La2CoAg3Si4 (C222)

This crystal was built from EuCu2Si2 (I4/mmm) by replacing Cu by Ag, then replacing Eu by La, then replacing 25% of the Ag by Co in an ordered pattern.

How was it computed?
The geometry is from r2SCAN (our DFT code, 500 eV cutoff) under symmetry constraints. Values from PBEsol (our DFT code) and the machine-learned potential SevenNet-0 follow a separate relaxation.

Computing times, on virtual CPUs of a shared AMD EPYC server
Method | k-points | One run
r2SCAN (our DFT code) | 6×5×6 | 2.6 min on 1 CPU
PBEsol (our DFT code) | 6×5×6 | 90 s on 1 CPU
mBEEF (VASP) | 6×5×6 | not given
SevenNet-0 | n/a | under 1 s on 1 CPU
PBEsol+DMFT (w2dynamics) | 6×6×6 | not given
One run is the wall time to compute the 10-atom cell from scratch, at fixed geometry with those k-points, plus any analysis of its bands, orbitals and charges, which differs between methods. DMFT's k-points and times are for primitive cells, which can have fewer atoms, and one run covers its bands and all the iterations of its loop.

r2SCAN tends to overstate a metal's moments. Bulk La2CoAg3Si4 was computed with parallel spins. At its relaxed geometry under PBEsol, the lower of two antiparallel starts ends about 20 meV per magnetic atom lower, so the moment, gap and stability given are not the ground state's. That test may not hold for r2SCAN, which finds much larger moments.

Where are the atoms?
The crystal is orthorhombic (C222). Its primitive cell in extended XYZ format, in Å:
10
Lattice="4.273 4.273 0 4.2711 -4.2711 0 -2.1365 -2.1365 -5.1877" pbc="T T T"
Si 2.147 -2.264 -1.188
Si 6.396 -2.006 -1.188
Si 4.143 -4.26 -3.999
Si 4.4 -0.01 -3.999
Co 2.135 -4.272 -2.594
Ag 2.136 0 -2.594
Ag 4.272 -2.135 -2.594
Ag 0 -2.136 -2.594
La 0.002 -0.002 0
La 4.27 0.003 0

What does the calculation predict?
Method | Formation energy (eV/atom) | Spin moment per atom (μB) | Volume per atom (Å³) | Bulk modulus (GPa)
r2SCAN | −0.494 | 0.17 | 18.94 | n/a
PBEsol | −0.538 | 0.07 | 18.21 | 113
SevenNet-0 | −0.505 | n/a | 19.12 | 97

It has no band gap in r2SCAN. Dynamical mean-field theory (PBEsol+DMFT in w2dynamics; U = 7.3 eV and J = 0.88 eV on Co d; no 4f states) describes the paramagnet at 600 K. Such results depend on U and J. The paramagnet is a metal whose quasiparticles are damped, so its mass enhancement is rough. It has a mass enhancement of 2.4 and unscreened d moments of up to 0.9 μB.

What is known of its stability?
At 0 K, r2SCAN finds no imaginary vibration at the zone centre. Its r2SCAN energy of mixing from LaAg2Si2 and LaCo2Si2 in the I4/mmm structure is +39 meV/atom.